Crystal record: LaYSeTe (R3m)

This crystal was modelled from LaYSeS (R3m) by replacing S by Te.

The geometry is from r2SCAN (our DFT code, 500 eV cutoff) under symmetry constraints. Values from the hybrid HSE06 (our DFT code) follow a separate relaxation.

Computing times, on virtual CPUs of a shared AMD EPYC server
Method | k-points | One run
r2SCAN (our DFT code) | 10×10×10 | 1.7 min on 1 CPU
MS2 (GPAW) | 10×10×10 | not given
HSE12s (our DFT code) | 8×8×8 | 2.4 min on 6 CPUs
HSE06 (our DFT code) | 8×8×8 | 2.6 min on 6 CPUs
One run is the wall time to compute the 4-atom cell from scratch, at fixed geometry with those k-points, plus any analysis of its bands, orbitals and charges, which differs between methods.

The plasma energy is the unscreened one, from the bands' slopes on the Fermi surface, which was sampled on a fine grid of its own, and not on the k-mesh. It is not the plasmon's energy, which is shifted by transitions between bands. Among metals that have been measured, Drude fits to optical data mostly come within 10% of such values for simple and noble metals. They are up to about 40% lower for transition metals and their compounds, and lower still for strongly correlated ones. The mean over directions is a root mean square, and can be far from the value in any one direction: here the values in the basal plane and along c differ by a factor of up to 1.9. The resistivity is only the part that phonons cause in a perfect, ordered crystal, by the Boltzmann equation with harmonic phonons and no thermal expansion. In tests, half of 74 compounds measured 1.1 to 2 times r2SCAN's value, or 1.2 to 2.1 times PBEsol's, in part from their defects. A quarter measured more, carbides often several times as much, and a few about a third less than was computed. The mean over directions is the inverse of the mean conductivity, and is near a polycrystal's value. HSE06 tends to make a metal's bands too wide and its moments too large, so a GGA is often nearer to measurement.

Property | Method and value
Formation energy (eV/atom) | r2SCAN gives −1.928, HSE06 gives −1.898
Volume per atom (Å³) | r2SCAN gives 28.90, HSE06 gives 28.52
Resistivity from phonons at 300 K (mean over directions), in μΩ cm | r2SCAN gives 49.0
Drude plasma energy (mean over directions), in eV | r2SCAN gives 2.83

It has no band gap in r2SCAN, and the states at the Fermi level are mainly La d and Y d. It has none in HSE12s or HSE06 either. PBEsol in our DFT code disagrees on the resistivity from phonons at 300 K (mean over directions), giving 35.6 μΩ cm.

At 0 K, r2SCAN finds no imaginary vibration in a supercell of 256 atoms.

data_LaYSeTe
_symmetry_space_group_name_H-M 'R3m'
_symmetry_Int_Tables_number 160
_cell_length_a 4.302
_cell_length_b 4.302
_cell_length_c 21.639
_cell_angle_alpha 90
_cell_angle_beta 90
_cell_angle_gamma 120
loop_
_atom_site_label
_atom_site_fract_x
_atom_site_fract_y
_atom_site_fract_z
Te1 0 0 0.749
Se1 0 0 0.2366
Y1 0 0 0.5045
La1 0 0 0.9828